Computed properties of Hg5Cu3 (P4/mmm)

This crystal was derived from Au5Cu3 (P4/mmm) by replacing Au by Hg.

r2SCAN: meta-GGA DFT (our DFT code), gave the structure
HSE06: hybrid DFT (our DFT code), relaxed for itself
PBEsol: plane-wave DFT (our DFT code), relaxed for itself
r2SCAN+SOC: meta-GGA DFT (our DFT code), relaxed for itself

Computing times, on virtual CPUs of a shared AMD EPYC server
Method | k-points | One run
r2SCAN (our DFT code) | 13×13×3 | 62 s on 1 CPU
r2SCAN (GPAW) | 13×13×3 | not given
PBEsol (our DFT code) | 13×13×3 | 45 s on 1 CPU
r2SCAN+SOC (our DFT code) | 13×13×3 | 68 s on 2 CPUs
HSE06 (our DFT code) | 11×11×3 | 27 s on 12 CPUs
HSEsol (our DFT code) | 11×11×3 | 38 s on 8 CPUs
One run is the wall time to compute the 8-atom cell from scratch, at fixed geometry with those k-points, plus any analysis of its bands, orbitals and charges, which differs between methods.

A machine-learned potential finds that this structure, once disturbed, distorts and gains at least 25 meV per atom. HSE06 tends to make a metal's bands too wide and its moments too large, so a GGA is often nearer to measurement. The density of states is a broadened average over interpolated bands, and can be 20% or more from the value at the Fermi level itself.

The crystal is tetragonal (P4/mmm). Its primitive cell in extended XYZ format, in Å:
8
Lattice="3.055 0 0 0 3.055 0 0 0 15.5485" pbc="T T T"
Cu 0 0 0
Cu 1.527 1.527 6.029
Cu 1.527 1.527 9.52
Hg 0 0 7.774
Hg 0 0 4.278
Hg 0 0 11.27
Hg 1.527 1.527 1.76
Hg 1.527 1.527 13.788

At 0 K, r2SCAN finds it unstable against strain. In r2SCAN it is unstable against its elements.

Property | r2SCAN | HSE06 | PBEsol | r2SCAN+SOC
Formation energy (eV/atom) | 0.196 | 0.093 | 0.127 | 0.143
Volume per atom (Å³) | 18.14 | 18.19 | 17.39 | 17.84
Density of states at E_F (states/eV per atom) | 0.31 | 0.28 | 0.32 | 0.32
Highest phonon at Γ (cm⁻¹) | n/a | n/a | 152 | n/a

It has no band gap in r2SCAN. It has none in HSE06 or HSEsol either. GAM in the program VASP disagrees on the volume per atom, giving 20.37 Å³.